Relaxed structures: HfZr3N

One point defect at a time was put into HfZr3N: Zr vacancy; Hf vacancy. The perfect cell has 40 atoms. Its lattice was held, and the atoms relaxed.

A neutral Zr vacancy in HfZr3N (Pm-3m), 40-atom cell, relaxed in r2SCAN (VASP):
{"group": "P4/mmm", "cell": {"a": 9.095, "c": 9.095}, "sites": [["Hf", "4j", 0.2535, 0.2535, 0], ["Hf", "4k", 0.2488, 0.2488, 0.5], ["N", "2g", 0, 0, 0.2566], ["N", "2h", 0.5, 0.5, 0.2521], ["N", "4i", 0, 0.5, 0.2488], ["Zr", "1b", 0, 0, 0.5], ["Zr", "1c", 0.5, 0.5, 0], ["Zr", "1d", 0.5, 0.5, 0.5], ["Zr", "2e", 0, 0.5, 0.5], ["Zr", "2f", 0, 0.5, 0], ["Zr", "8s", 0, 0.2483, 0.2463], ["Zr", "8t", 0.2494, 0.5, 0.2495]]}

A neutral Zr vacancy in HfZr3N (Pm-3m), 40-atom cell, relaxed in PBEsol (Quantum ESPRESSO):
{"group": "P4/mmm", "cell": {"a": 8.997, "c": 8.997}, "sites": [["Hf", "4j", 0.2542, 0.2542, 0], ["Hf", "4k", 0.2477, 0.2477, 0.5], ["N", "2g", 0, 0, 0.2521], ["N", "2h", 0.5, 0.5, 0.2521], ["N", "4i", 0, 0.5, 0.2489], ["Zr", "1b", 0, 0, 0.5], ["Zr", "1c", 0.5, 0.5, 0], ["Zr", "1d", 0.5, 0.5, 0.5], ["Zr", "2e", 0, 0.5, 0.5], ["Zr", "2f", 0, 0.5, 0], ["Zr", "8s", 0, 0.2474, 0.2445], ["Zr", "8t", 0.2492, 0.5, 0.2499]]}

A neutral Hf vacancy in HfZr3N (Pm-3m), 40-atom cell, relaxed in r2SCAN (VASP):
{"group": "Pm-3m", "cell": {"a": 9.095}, "sites": [["Hf", "1b", 0.5, 0.5, 0.5], ["Hf", "3c", 0, 0.5, 0.5], ["Hf", "3d", 0, 0, 0.5], ["N", "8g", 0.2475, 0.2475, 0.2475], ["Zr", "12i", 0, 0.2527, 0.2527], ["Zr", "12j", 0.251, 0.251, 0.5]]}

A neutral Hf vacancy in HfZr3N (Pm-3m), 40-atom cell, relaxed in PBEsol (Quantum ESPRESSO):
{"group": "Pm-3m", "cell": {"a": 8.997}, "sites": [["Hf", "1b", 0.5, 0.5, 0.5], ["Hf", "3c", 0, 0.5, 0.5], ["Hf", "3d", 0, 0, 0.5], ["N", "8g", 0.248, 0.248, 0.248], ["Zr", "12i", 0, 0.2518, 0.2518], ["Zr", "12j", 0.2508, 0.2508, 0.5]]}
